Pb7S4Se3 (R3m)

This crystal was modelled from Pb7S4Se3 (R-3m; itself made from PbS by substitution) by rearranging the S and Se atoms into a pattern of space group R3m.

We optimised the atoms and lattice with plane-wave PBE in Quantum ESPRESSO, keeping the symmetry. We then ran r2SCAN (VASP) on the result. For comparison we relaxed it with the machine-learned potential PET-OMat-S and RPBE (VASP).

Computing times, on virtual CPUs of a shared server
Method | k-points | One run
PBE (Quantum ESPRESSO) | 7×7×7 | 4.5 min on 16 CPUs
RPBE (VASP) | 7×7×7 | not given
r2SCAN (VASP) | 7×7×7 | not given
PET-OMat-S | n/a | under 1 s on 1 CPU
One run is the wall time to compute the 14-atom cell from scratch, at fixed geometry with those k-points, plus any analysis of its bands, orbitals and charges, which differs between methods.

Spin-orbit coupling is left out of the properties listed below, though the crystal holds Pb. The formation energy's elemental references include the S8 molecule.

Method | Band gap (eV) | Formation energy (eV/atom) | Volume per atom (Å³) | Bulk modulus (GPa)
PBE | 0.45 | −0.560 | 28.26 | n/a
PET-OMat-S | n/a | −0.555 | 28.31 | 48
r2SCAN | 0.72 | n/a | n/a | n/a
RPBE | 0.66 | −0.513 | 29.40 | n/a

In PBE the gap is direct; the valence edge is mainly Se p, S p and Pb s; the conduction edge is mainly Pb p.

At 0 K, PET-OMat-S finds no imaginary vibration in a supercell of 56 atoms.

data_Pb7S4Se3
_symmetry_space_group_name_H-M 'R3m'
_symmetry_Int_Tables_number 160
_cell_length_a 4.307
_cell_length_b 4.307
_cell_length_c 73.879
_cell_angle_alpha 90
_cell_angle_beta 90
_cell_angle_gamma 120
loop_
_atom_site_label
_atom_site_fract_x
_atom_site_fract_y
_atom_site_fract_z
S1 0 0 0.0729
S2 0 0 0.7857
S3 0 0 0.2148
Se1 0 0 0.9293
Se2 0 0 0.6455
S4 0 0 0.36
Se3 0 0 0.5003
Pb1 0 0 0.2874
Pb2 0 0 0.0037
Pb3 0 0 0.7165
Pb4 0 0 0.4293
Pb5 0 0 0.1421
Pb6 0 0 0.8584
Pb7 0 0 0.5711